Relaxed structures: ZrIn2Al

Films of ZrIn2Al with (100) faces were cut to different thicknesses. Each has the bulk's composition, and bare surfaces. Indices refer to the conventional cell of the ordered crystal (I4/mmm). On the tetragonal axes of the simpler crystal in which Al and Zr aren't told apart, (100) is of the type {110}. The in-plane lattice was held at the bulk's, and all atoms relaxed.

ZrIn2Al (I4/mmm), relaxed in PBEsol:
{"group": "I4/mmm", "cell": {"a": 4.114, "c": 9.533}, "sites": [["Al", "2b", 0, 0, 0.5], ["In", "4d", 0, 0.5, 0.25], ["Zr", "2a", 0, 0, 0]]}

ZrIn2Al (I4/mmm), relaxed in r2SCAN+D3(BJ):
{"group": "I4/mmm", "cell": {"a": 4.118, "c": 9.571}, "sites": [["Al", "2b", 0, 0, 0.5], ["In", "4d", 0, 0.5, 0.25], ["Zr", "2a", 0, 0, 0]]}

The (100) surface of ZrIn2Al (I4/mmm), 4.1 Å film, relaxed in r2SCAN:
8
Lattice="9.6345 0 0 0 4.1395 0 0 0 15.058" pbc="T T F"
In 2.44 0 6.423
In 7.195 0 6.423
Zr 4.817 2.07 6.591
Al 0 2.07 6.672
Al 4.817 0 8.386
Zr 0 0 8.467
In 2.378 2.07 8.635
In 7.257 2.07 8.635

The (100) surface of ZrIn2Al (I4/mmm), 4.1 Å film, relaxed in PBEsol:
8
Lattice="9.5333 0 0 0 4.1139 0 0 0 15.058" pbc="T T F"
In 2.42 0 6.424
In 7.114 0 6.424
Zr 4.767 2.057 6.605
Al 0 2.057 6.655
Al 4.767 0 8.403
Zr 0 0 8.453
In 2.347 2.057 8.634
In 7.186 2.057 8.634

The (100) surface of ZrIn2Al (I4/mmm), 4.1 Å film, relaxed in r2SCAN+D3(BJ):
8
Lattice="9.5715 0 0 0 4.1176 0 0 0 15.058" pbc="T T F"
In 2.407 0 6.411
In 7.164 0 6.411
Zr 4.786 2.059 6.563
Al 0 2.059 6.685
Al 4.786 0 8.373
Zr 0 0 8.495
In 2.378 2.059 8.647
In 7.193 2.059 8.647

The (100) surface of ZrIn2Al (I4/mmm), 6.2 Å film, relaxed in r2SCAN:
12
Lattice="9.6345 0 0 0 4.1395 0 0 0 17.116" pbc="T T F"
In 2.467 0 6.328
In 7.168 0 6.328
Al 0 2.07 6.646
Zr 4.817 2.07 6.585
Zr 0 0 8.558
Al 4.817 0 8.558
In 2.393 2.07 8.558
In 7.242 2.07 8.558
Al 0 2.07 10.47
Zr 4.817 2.07 10.531
In 2.467 0 10.788
In 7.168 0 10.788

The (100) surface of ZrIn2Al (I4/mmm), 6.2 Å film, relaxed in PBEsol:
12
Lattice="9.5333 0 0 0 4.1139 0 0 0 17.116" pbc="T T F"
In 2.447 0 6.327
In 7.086 0 6.327
Al 0 2.057 6.639
Zr 4.767 2.057 6.595
Zr 0 0 8.558
Al 4.767 0 8.558
In 2.372 2.057 8.558
In 7.161 2.057 8.558
Al 0 2.057 10.476
Zr 4.767 2.057 10.521
In 2.447 0 10.789
In 7.086 0 10.789

The (100) surface of ZrIn2Al (I4/mmm), 6.2 Å film, relaxed in r2SCAN+D3(BJ):
12
Lattice="9.5715 0 0 0 4.1176 0 0 0 17.116" pbc="T T F"
In 2.438 0 6.315
In 7.134 0 6.315
Al 0 2.059 6.639
Zr 4.786 2.059 6.566
Zr 0 0 8.558
Al 4.786 0 8.558
In 2.388 2.059 8.558
In 7.184 2.059 8.558
Al 0 2.059 10.477
Zr 4.786 2.059 10.55
In 2.438 0 10.801
In 7.134 0 10.801

The (100) surface of ZrIn2Al (I4/mmm), 8.2 Å film, relaxed in r2SCAN:
16
Lattice="9.6345 0 0 0 4.1395 0 0 0 19.174" pbc="T T F"
In 2.472 0 6.294
In 7.163 0 6.294
Al 0 2.07 6.637
Zr 4.817 2.07 6.564
In 2.403 2.07 8.494
In 7.231 2.07 8.494
Zr 0 0 8.584
Al 4.817 0 8.561
Al 0 2.07 10.613
Zr 4.817 2.07 10.59
In 2.414 0 10.68
In 7.221 0 10.68
Al 4.817 0 12.537
Zr 0 0 12.61
In 2.345 2.07 12.88
In 7.289 2.07 12.88

The (100) surface of ZrIn2Al (I4/mmm), 8.2 Å film, relaxed in PBEsol:
16
Lattice="9.5333 0 0 0 4.1139 0 0 0 19.174" pbc="T T F"
In 2.452 0 6.31
In 7.081 0 6.31
Al 0 2.057 6.632
Zr 4.767 2.057 6.583
In 2.38 2.057 8.506
In 7.154 2.057 8.506
Zr 0 0 8.586
Al 4.767 0 8.565
Al 0 2.057 10.609
Zr 4.767 2.057 10.588
In 2.387 0 10.668
In 7.146 0 10.668
Al 4.767 0 12.542
Zr 0 0 12.591
In 2.314 2.057 12.863
In 7.219 2.057 12.863

The (100) surface of ZrIn2Al (I4/mmm), 8.2 Å film, relaxed in r2SCAN+D3(BJ):
16
Lattice="9.5715 0 0 0 4.1176 0 0 0 19.174" pbc="T T F"
In 2.44 0 6.287
In 7.132 0 6.287
Al 0 2.059 6.628
Zr 4.786 2.059 6.551
In 2.388 2.059 8.496
In 7.183 2.059 8.496
Zr 0 0 8.591
Al 4.786 0 8.552
Al 0 2.059 10.622
Zr 4.786 2.059 10.583
In 2.398 0 10.678
In 7.174 0 10.678
Al 4.786 0 12.546
Zr 0 0 12.623
In 2.346 2.059 12.887
In 7.226 2.059 12.887

The (100) surface of ZrIn2Al (I4/mmm), 10.3 Å film, relaxed in r2SCAN:
20
Lattice="9.6345 0 0 0 4.1395 0 0 0 21.232" pbc="T T F"
In 2.448 0 6.272
In 7.187 0 6.272
Al 0 2.07 6.639
Zr 4.817 2.07 6.561
In 2.403 2.07 8.472
In 7.231 2.07 8.472
Zr 0 0 8.592
Al 4.817 0 8.553
In 2.413 0 10.616
In 7.222 0 10.616
Al 0 2.07 10.616
Zr 4.817 2.07 10.616
Zr 0 0 12.64
Al 4.817 0 12.678
In 2.403 2.07 12.76
In 7.231 2.07 12.76
Al 0 2.07 14.593
Zr 4.817 2.07 14.671
In 2.448 0 14.96
In 7.187 0 14.96

The (100) surface of ZrIn2Al (I4/mmm), 10.3 Å film, relaxed in PBEsol:
20
Lattice="9.5333 0 0 0 4.1139 0 0 0 21.232" pbc="T T F"
In 2.433 0 6.294
In 7.1 0 6.294
Al 0 2.057 6.644
Zr 4.767 2.057 6.581
In 2.38 2.057 8.49
In 7.153 2.057 8.49
Zr 0 0 8.602
Al 4.767 0 8.562
In 2.389 0 10.616
In 7.144 0 10.616
Al 0 2.057 10.616
Zr 4.767 2.057 10.616
Zr 0 0 12.63
Al 4.767 0 12.67
In 2.38 2.057 12.742
In 7.153 2.057 12.742
Al 0 2.057 14.588
Zr 4.767 2.057 14.651
In 2.433 0 14.938
In 7.1 0 14.938

The (100) surface of ZrIn2Al (I4/mmm), 10.3 Å film, relaxed in r2SCAN+D3(BJ):
20
Lattice="9.5715 0 0 0 4.1176 0 0 0 21.232" pbc="T T F"
In 2.42 0 6.273
In 7.151 0 6.273
Al 0 2.059 6.64
Zr 4.786 2.059 6.555
In 2.39 2.059 8.479
In 7.182 2.059 8.479
Zr 0 0 8.597
Al 4.786 0 8.553
In 2.398 0 10.616
In 7.174 0 10.616
Al 0 2.059 10.616
Zr 4.786 2.059 10.616
Zr 0 0 12.635
Al 4.786 0 12.679
In 2.39 2.059 12.753
In 7.182 2.059 12.753
Al 0 2.059 14.592
Zr 4.786 2.059 14.677
In 2.42 0 14.959
In 7.151 0 14.959
